Relaxed structures: PtNiAl3

In PtNiAl3, every Pt atom was replaced by Cu or Ag. Each began in the structure of PtNiAl3, and the atoms and the lattice relaxed within its symmetry.

PtNiAl3 (P3m1), relaxed in revPBE (SIESTA):
{"group": "P3m1", "cell": {"a": 4.171, "c": 5.107}, "sites": [["Al", "1a", 0, 0, 0.3638], ["Al", "1b", "1/3", "2/3", 0.9798], ["Al", "1c", "2/3", "1/3", 0.652], ["Ni", "1a", 0, 0, 0.8475], ["Pt", "1c", "2/3", "1/3", 0.1569]]}

CuNiAl3 (P3m1), relaxed in PBE (VASP):
{"group": "P3m1", "cell": {"a": 4.104, "c": 4.932}, "sites": [["Al", "1a", 0, 0, 0.3633], ["Al", "1b", "1/3", "2/3", 0.9688], ["Al", "1c", "2/3", "1/3", 0.6533], ["Cu", "1c", "2/3", "1/3", 0.1542], ["Ni", "1a", 0, 0, 0.8605]]}

AgNiAl3 (P3m1), relaxed in PBE (VASP):
{"group": "P3m1", "cell": {"a": 4.21, "c": 5.152}, "sites": [["Ag", "1c", "2/3", "1/3", 0.1677], ["Al", "1a", 0, 0, 0.3823], ["Al", "1b", "1/3", "2/3", 0.9282], ["Al", "1c", "2/3", "1/3", 0.6632], ["Ni", "1a", 0, 0, 0.8585]]}

AgNiAl3 (P3m1), relaxed in revPBE (SIESTA):
{"group": "P3m1", "cell": {"a": 4.239, "c": 5.2}, "sites": [["Ag", "1c", "2/3", "1/3", 0.1693], ["Al", "1a", 0, 0, 0.3848], ["Al", "1b", "1/3", "2/3", 0.9229], ["Al", "1c", "2/3", "1/3", 0.6639], ["Ni", "1a", 0, 0, 0.8591]]}

CuNiAl3 (P3m1), held on the lattice of PtNiAl3, relaxed in PBE (VASP):
{"group": "P3m1", "cell": {"a": 4.151, "c": 5.075}, "sites": [["Al", "1a", 0, 0, 0.3626], ["Al", "1b", "1/3", "2/3", 0.967], ["Al", "1c", "2/3", "1/3", 0.6551], ["Cu", "1c", "2/3", "1/3", 0.1555], ["Ni", "1a", 0, 0, 0.8598]]}
